Relaxed structures: DySe

Films of DySe with (001) faces were cut to different thicknesses. Each has the bulk's composition, and bare surfaces. The in-plane lattice was held at the bulk's, and all atoms relaxed.

DySe (Fm-3m), spin-polarized, relaxed in PBEsol (our DFT code):
{"group": "Fm-3m", "cell": {"a": 5.759}, "sites": [["Dy", "4a", 0, 0, 0], ["Se", "4b", 0, 0, 0.5]]}

DySe (Fm-3m), spin-polarized, relaxed in r2SCAN (VASP):
{"group": "Fm-3m", "cell": {"a": 5.876}, "sites": [["Dy", "4a", 0, 0, 0], ["Se", "4b", 0, 0, 0.5]]}

The (001) surface of DySe (Fm-3m), 11.5 Å film, spin-polarized, relaxed in PBEsol (our DFT code):
8
Lattice="4.072 0 0 0 4.072 0 0 0 21.638" pbc="T T F"
Se 0 0 6.378
Dy 2.036 2.036 6.65
Dy 0 0 9.37
Se 2.036 2.036 9.412
Se 0 0 12.226
Dy 2.036 2.036 12.268
Dy 0 0 14.988
Se 2.036 2.036 15.26

The (001) surface of DySe (Fm-3m), 11.5 Å film, spin-polarized, relaxed in r2SCAN (our DFT code):
8
Lattice="4.1627 0 0 0 4.1627 0 0 0 21.638" pbc="T T F"
Se 0 0 6.299
Dy 2.081 2.081 6.544
Dy 0 0 9.346
Se 2.081 2.081 9.366
Se 0 0 12.272
Dy 2.081 2.081 12.292
Dy 0 0 15.094
Se 2.081 2.081 15.339
